Monoclinic Ni4AgSb from first principles

This crystal was modelled from Ni4ZnSb (C2/m) by replacing Zn by Ag.

Method
The geometry is from r2SCAN (500 eV cutoff) under symmetry constraints. Values from the hybrid HSE06 and PBEsol follow a separate relaxation.

Computing times, on virtual CPUs of a shared AMD EPYC server
Method | k-points | One run
r2SCAN | 10×10×8 | 1.7 min on 1 CPU
PBEsol | 10×10×8 | 64 s on 1 CPU
r2SCAN+rVV10 | 10×10×8 | 47 s on 1 CPU
HSE06 | 8×8×7 | 45 s on 6 CPUs
PBEsol+DMFT (w2dynamics) | 8×8×8 | not given
One run is the wall time to compute the 6-atom cell from scratch, at fixed geometry with those k-points, plus any analysis of its bands, orbitals and charges, which differs between methods. DMFT's k-points and times are for primitive cells, which can have fewer atoms, and one run covers its bands and all the iterations of its loop.

The properties listed below are for a state with no moment on Ni. HSE06 tends to make a metal's bands too wide and its moments too large, so a GGA is often nearer to measurement. The density of states is a broadened average over interpolated bands, and can be 20% or more from the value at the Fermi level itself.

Structure
The crystal is monoclinic (C2/m). Its primitive cell in JSON:
{"lattice_angstrom": [[2.2302, -4.0315, 0.021], [2.2302, 4.0315, 0.021], [-0.9517, 0.0, 4.3319]], "species": ["Ni", "Ni", "Ni", "Ni", "Ag", "Sb"], "fractional": [[0.6716, 0.3284, 0.0], [0.3284, 0.6716, 0.0], [0.8264, 0.1736, 0.5], [0.1736, 0.8264, 0.5], [0.0, 0.0, 0.0], [0.5, 0.5, 0.5]]}

Properties
Property | Method and value
Formation energy (eV/atom) | r2SCAN gives 0.114, HSE06 gives 0.077, PBEsol gives 0.032
Volume per atom (Å³) | r2SCAN gives 13.01, HSE06 gives 13.02, PBEsol gives 12.83
Bulk modulus (GPa) | PBEsol gives 180
Density of states at E_F (states/eV per atom) | r2SCAN gives 0.81, HSE06 gives 0.46, PBEsol gives 0.85
Shear modulus (GPa) | PBEsol gives 46
Debye temperature from elasticity (K) | PBEsol gives 306

It has no band gap in r2SCAN, and the states at the Fermi level are mainly Ni d. It has none in HSE06 either. Dynamical mean-field theory (PBEsol+DMFT in w2dynamics; U = 8.5 eV and J = 0.93 eV on Ni d; a static U of 2 eV on Sb p) describes the paramagnet at 600 K. Such results depend on U and J, and some true Mott insulators stay metals. The paramagnet is a Fermi liquid. It has a mass enhancement of 1.7 and no large unscreened d moment.

Stability
At 0 K, r2SCAN finds no imaginary vibration at the zone centre, though HSE06 finds a vibration that is very soft or unstable. In r2SCAN it is unstable against its elements.